Crystal record: CuRuTa2 (P4/mmm)

CuRuTa2 was modelled from RuAl (Pm-3m) by making a 3 + 3 superlattice of Ru and Cu (001) planes, then replacing Al by Ta.

The geometry is from r2SCAN (VASP, 500 eV cutoff) under symmetry constraints. Single-point runs followed with LDA (VASP). Values from PBEsol (Quantum ESPRESSO) and the machine-learned potential PET-OMat-S follow a separate relaxation.

Computing times, on virtual CPUs of a shared Intel Xeon server
Method | k-points | One run
r2SCAN (VASP) | 10×10×2 | not given
r2SCAN (GPAW) | 10×10×2 | 4.8 min on 8 CPUs
PBEsol (Quantum ESPRESSO) | 10×10×2 | not given
LDA (VASP) | 10×10×2 | not given
MS-PBEl (VASP) | 10×10×2 | not given
PET-OMat-S | n/a | under 1 s on 1 CPU
One run is the wall time to compute the 12-atom cell from scratch, at fixed geometry with those k-points, plus any analysis of its bands, orbitals and charges, which differs between methods.

A machine-learned potential finds that this structure, once disturbed, distorts and gains at least 15 meV per atom. The density of states is a broadened average over interpolated bands, and can be 20% or more from the value at the Fermi level itself.

The crystal is tetragonal (P4/mmm). Its primitive cell in POSCAR format:
CuRuTa2
1.0
3.2123 0 0
0 3.2123 0
0 0 17.8038
Ta Cu Ru
6 3 3
Direct
0.5 0.5 0.0863
0.5 0.5 0.2471
0.5 0.5 0.4089
0.5 0.5 0.5801
0.5 0.5 0.7532
0.5 0.5 0.9245
0 0 0.0052
0 0 0.1667
0 0 0.3281
0 0 0.4949
0 0 0.6667
0 0 0.8385

Property | r2SCAN | PBEsol | PET-OMat-S | LDA
Formation energy (eV/atom) | −0.072 | −0.057 | −0.063 | n/a
Volume per atom (Å³) | 15.31 | 15.00 | 15.53 | n/a
Bulk modulus (GPa) | n/a | n/a | 216 | n/a
Density of states within 0.4 eV of E_F (states/eV per atom) | 0.81 | 0.86 | n/a | 0.90

It has no band gap in r2SCAN, and the states at the Fermi level are mainly Ta d and Ru d.

At 0 K, PET-OMat-S finds it unstable, with imaginary vibration in a supercell of 48 atoms (down to 62i cm⁻¹).